Relaxed structures: TiAl

In TiAl, every Ti atom was replaced by V, Nb or Ta. Each began in the structure of TiAl, and the atoms and the lattice relaxed within its symmetry.

VAl (P-6m2), relaxed in PBEsol (GPAW):
{"group": "P-6m2", "cell": {"a": 2.738, "c": 4.378}, "sites": [["Al", "1b", 0, 0, 0.5], ["V", "1e", "2/3", "1/3", 0]]}

NbAl (P-6m2), relaxed in PBEsol (GPAW):
{"group": "P-6m2", "cell": {"a": 2.912, "c": 4.606}, "sites": [["Al", "1b", 0, 0, 0.5], ["Nb", "1e", "2/3", "1/3", 0]]}

TaAl (P-6m2), relaxed in PBEsol (GPAW):
{"group": "P-6m2", "cell": {"a": 2.91, "c": 4.6}, "sites": [["Al", "1b", 0, 0, 0.5], ["Ta", "1e", "2/3", "1/3", 0]]}

VAl (P-6m2), held on the lattice of TiAl, relaxed in PBEsol (GPAW):
{"group": "P-6m2", "cell": {"a": 2.848, "c": 4.621}, "sites": [["Al", "1b", 0, 0, 0.5], ["V", "1e", "2/3", "1/3", 0]]}
